Relaxed structures: InGa2P3

A uniaxial stress strained InGa2P3 along [100]. Positive strain is tensile. Indices refer to the conventional cell of the ordered crystal (Cm). The atoms and the rest of the lattice relaxed, so that the only stress is the imposed one.

InGa2P3 (Cm), relaxed in LDA (CP2K):
{"group": "Cm", "cell": {"a": 14.528, "b": 3.905, "c": 9.393, "beta": 105.86}, "sites": [["Ga", "2a", 0.1105, 0, 0.216], ["Ga", "2a", 0.2228, 0.5, 0.9514], ["Ga", "2a", 0.3894, 0, 0.2682], ["Ga", "2a", 0.444, 0, 0.8978], ["In", "2a", 0.0529, 0, 0.6112], ["In", "2a", 0.2792, 0.5, 0.5533], ["P", "2a", 0.097, 0.5, 0.0694], ["P", "2a", 0.1578, 0.5, 0.6952], ["P", "2a", 0.2641, 0, 0.3834], ["P", "2a", 0.318, 0, 0.0135], ["P", "2a", 0.4319, 0.5, 0.7554], ["P", "2a", 0.4844, 0.5, 0.333]]}

InGa2P3 (Cm), +0.75% uniaxial strain along [100], relaxed in PBEsol (VASP):
{"group": "Cm", "cell": {"a": 14.723, "b": 3.927, "c": 9.423, "beta": 105.81}, "sites": [["Ga", "2a", 0.1106, 0, 0.2164], ["Ga", "2a", 0.2229, 0.5, 0.9515], ["Ga", "2a", 0.3894, 0, 0.2684], ["Ga", "2a", 0.4442, 0, 0.8982], ["In", "2a", 0.053, 0, 0.6119], ["In", "2a", 0.2792, 0.5, 0.5536], ["P", "2a", 0.097, 0.5, 0.0691], ["P", "2a", 0.1578, 0.5, 0.6949], ["P", "2a", 0.2639, 0, 0.3829], ["P", "2a", 0.3181, 0, 0.0132], ["P", "2a", 0.4316, 0.5, 0.7549], ["P", "2a", 0.4843, 0.5, 0.333]]}

InGa2P3 (Cm), +0.75% uniaxial strain along [100], relaxed in LDA (CP2K):
{"group": "Cm", "cell": {"a": 14.636, "b": 3.9, "c": 9.369, "beta": 105.87}, "sites": [["Ga", "2a", 0.1106, 0, 0.2164], ["Ga", "2a", 0.2229, 0.5, 0.9517], ["Ga", "2a", 0.3894, 0, 0.2685], ["Ga", "2a", 0.4441, 0, 0.8982], ["In", "2a", 0.053, 0, 0.6118], ["In", "2a", 0.2792, 0.5, 0.5537], ["P", "2a", 0.097, 0.5, 0.069], ["P", "2a", 0.1578, 0.5, 0.6949], ["P", "2a", 0.264, 0, 0.3828], ["P", "2a", 0.3181, 0, 0.0133], ["P", "2a", 0.4317, 0.5, 0.7548], ["P", "2a", 0.4844, 0.5, 0.3329]]}

InGa2P3 (Cm), +1.5% uniaxial strain along [100], relaxed in PBEsol (VASP):
{"group": "Cm", "cell": {"a": 14.833, "b": 3.922, "c": 9.4, "beta": 105.83}, "sites": [["Ga", "2a", 0.1106, 0, 0.2167], ["Ga", "2a", 0.223, 0.5, 0.9518], ["Ga", "2a", 0.3894, 0, 0.2687], ["Ga", "2a", 0.4443, 0, 0.8985], ["In", "2a", 0.0531, 0, 0.6125], ["In", "2a", 0.2791, 0.5, 0.554], ["P", "2a", 0.0969, 0.5, 0.0686], ["P", "2a", 0.1578, 0.5, 0.6946], ["P", "2a", 0.2638, 0, 0.3824], ["P", "2a", 0.3182, 0, 0.013], ["P", "2a", 0.4315, 0.5, 0.7543], ["P", "2a", 0.4844, 0.5, 0.3328]]}

InGa2P3 (Cm), +1.5% uniaxial strain along [100], relaxed in LDA (CP2K):
{"group": "Cm", "cell": {"a": 14.745, "b": 3.896, "c": 9.346, "beta": 105.89}, "sites": [["Ga", "2a", 0.1106, 0, 0.2167], ["Ga", "2a", 0.223, 0.5, 0.952], ["Ga", "2a", 0.3894, 0, 0.2688], ["Ga", "2a", 0.4442, 0, 0.8985], ["In", "2a", 0.053, 0, 0.6123], ["In", "2a", 0.2791, 0.5, 0.554], ["P", "2a", 0.0969, 0.5, 0.0686], ["P", "2a", 0.1578, 0.5, 0.6947], ["P", "2a", 0.2639, 0, 0.3823], ["P", "2a", 0.3182, 0, 0.0131], ["P", "2a", 0.4315, 0.5, 0.7543], ["P", "2a", 0.4844, 0.5, 0.3327]]}

InGa2P3 (Cm), +2.25% uniaxial strain along [100], relaxed in PBEsol (VASP):
{"group": "Cm", "cell": {"a": 14.942, "b": 3.917, "c": 9.377, "beta": 105.86}, "sites": [["Ga", "2a", 0.1107, 0, 0.217], ["Ga", "2a", 0.2231, 0.5, 0.9521], ["Ga", "2a", 0.3894, 0, 0.2691], ["Ga", "2a", 0.4443, 0, 0.8988], ["In", "2a", 0.0531, 0, 0.613], ["In", "2a", 0.279, 0.5, 0.5544], ["P", "2a", 0.0969, 0.5, 0.0683], ["P", "2a", 0.1577, 0.5, 0.6943], ["P", "2a", 0.2638, 0, 0.3819], ["P", "2a", 0.3183, 0, 0.0128], ["P", "2a", 0.4313, 0.5, 0.7537], ["P", "2a", 0.4844, 0.5, 0.3326]]}

InGa2P3 (Cm), +2.25% uniaxial strain along [100], relaxed in LDA (CP2K):
{"group": "Cm", "cell": {"a": 14.854, "b": 3.891, "c": 9.323, "beta": 105.91}, "sites": [["Ga", "2a", 0.1107, 0, 0.2171], ["Ga", "2a", 0.223, 0.5, 0.9522], ["Ga", "2a", 0.3894, 0, 0.2691], ["Ga", "2a", 0.4442, 0, 0.8988], ["In", "2a", 0.053, 0, 0.6128], ["In", "2a", 0.2791, 0.5, 0.5544], ["P", "2a", 0.0969, 0.5, 0.0682], ["P", "2a", 0.1578, 0.5, 0.6944], ["P", "2a", 0.2638, 0, 0.3819], ["P", "2a", 0.3183, 0, 0.0128], ["P", "2a", 0.4314, 0.5, 0.7537], ["P", "2a", 0.4844, 0.5, 0.3325]]}

InGa2P3 (Cm), +2.25% uniaxial strain along [100], other dimensions held, relaxed in PBEsol (VASP):
{"group": "Cm", "cell": {"a": 14.942, "b": 3.931, "c": 9.463, "beta": 106.14}, "sites": [["Ga", "2a", 0.1107, 0, 0.2167], ["Ga", "2a", 0.223, 0.5, 0.9516], ["Ga", "2a", 0.3893, 0, 0.2689], ["Ga", "2a", 0.4441, 0, 0.8985], ["In", "2a", 0.0529, 0, 0.6129], ["In", "2a", 0.2788, 0.5, 0.5541], ["P", "2a", 0.097, 0.5, 0.0684], ["P", "2a", 0.1578, 0.5, 0.6944], ["P", "2a", 0.264, 0, 0.3824], ["P", "2a", 0.3184, 0, 0.0131], ["P", "2a", 0.4314, 0.5, 0.754], ["P", "2a", 0.4846, 0.5, 0.333]]}

InGa2P3 (Cm), +2.25% uniaxial strain along [100], other dimensions held, relaxed in LDA (CP2K):
{"group": "Cm", "cell": {"a": 14.854, "b": 3.905, "c": 9.408, "beta": 106.2}, "sites": [["Ga", "2a", 0.1106, 0, 0.2167], ["Ga", "2a", 0.2229, 0.5, 0.9517], ["Ga", "2a", 0.3894, 0, 0.269], ["Ga", "2a", 0.444, 0, 0.8984], ["In", "2a", 0.0528, 0, 0.6128], ["In", "2a", 0.2787, 0.5, 0.5541], ["P", "2a", 0.097, 0.5, 0.0683], ["P", "2a", 0.1579, 0.5, 0.6945], ["P", "2a", 0.264, 0, 0.3824], ["P", "2a", 0.3184, 0, 0.0132], ["P", "2a", 0.4315, 0.5, 0.7539], ["P", "2a", 0.4847, 0.5, 0.333]]}
